Computed properties of Rh3Au5 (I-4m2)

This crystal was derived from Rh3Pt5 (I-4m2) by replacing Pt by Ir, then replacing Ir by Au.

We optimised the atoms and lattice with plane-wave PBEsol in VASP, keeping the symmetry. We then ran the hybrid HSE06 (VASP) and r2SCAN (GPAW) on the result. For comparison we relaxed it with the machine-learned potential PET-OMat-S.

Computing times, on virtual CPUs of a shared AMD EPYC server
Method | k-points | One run
PBEsol (VASP) | 10×10×10 | not given
r2SCAN (GPAW) | 10×10×10 | 28 min on 8 CPUs
rMS-RPBEl (VASP) | 10×10×10 | not given
HSE06 (VASP) | 8×8×8 | not given
RPA@r2SCAN (VASP) | n/a | not given
PET-OMat-S | n/a | under 1 s on 1 CPU
PBEsol+DMFT (w2dynamics) | 10×10×10 | not given
One run is the wall time to compute the 8-atom cell from scratch, at fixed geometry with those k-points, plus any analysis of its bands, orbitals and charges, which differs between methods. HSE06 (VASP) takes its exact exchange from every second k-point along each axis. The RPA's time for a cell covers about twenty starts of its program, on the primitive cell and several k-meshes, which count as one run. DMFT's k-points and times are for primitive cells, which can have fewer atoms, and one run covers its bands and all the iterations of its loop.

HSE06 tends to make a metal's bands too wide and its moments too large, so a GGA is often nearer to measurement. The density of states is a broadened average over interpolated bands, and can be 20% or more from the value at the Fermi level itself.

data_Rh3Au5
_symmetry_space_group_name_H-M 'I-4m2'
_symmetry_Int_Tables_number 119
_cell_length_a 3.934
_cell_length_b 3.934
_cell_length_c 16.18
_cell_angle_alpha 90
_cell_angle_beta 90
_cell_angle_gamma 90
loop_
_atom_site_label
_atom_site_fract_x
_atom_site_fract_y
_atom_site_fract_z
Rh1 0 0 0
Rh2 0 0.5 0.1197
Au1 0 0 0.5
Au2 0 0 0.2498
Au3 0.5 0 0.1226

At 0 K, PET-OMat-S finds no imaginary vibration in a supercell of 32 atoms. In PBEsol it is unstable against its elements. The RPA's numerical error is about 5 meV per atom in a crystal with a clear gap and 15 in one without, or at times three times that, so it doesn't resolve smaller differences. In RPA@r2SCAN (VASP), at the PBEsol geometry and so with some strain energy, this crystal's formation energy from the elements is 0.170 eV/atom.

Property | Method and value
Formation energy (eV/atom) | PBEsol gives 0.167, PET-OMat-S gives 0.150
Volume per atom (Å³) | PBEsol gives 15.65, PET-OMat-S gives 16.45
Bulk modulus (GPa) | PET-OMat-S gives 161
Density of states at E_F (states/eV per atom) | PBEsol gives 1.23, HSE06 gives 0.55, r2SCAN gives 1.07

It has no band gap in PBEsol, and the states at the Fermi level are mainly Rh d and Au d. It has none in HSE06 either. Dynamical mean-field theory (PBEsol+DMFT in w2dynamics; U = 4.5 eV and J = 0.67 eV on Rh d) describes the paramagnet at 600 K. Such results depend on U and J. The paramagnet is a Fermi liquid. It has a mass enhancement of 1.3 and no large unscreened d moment.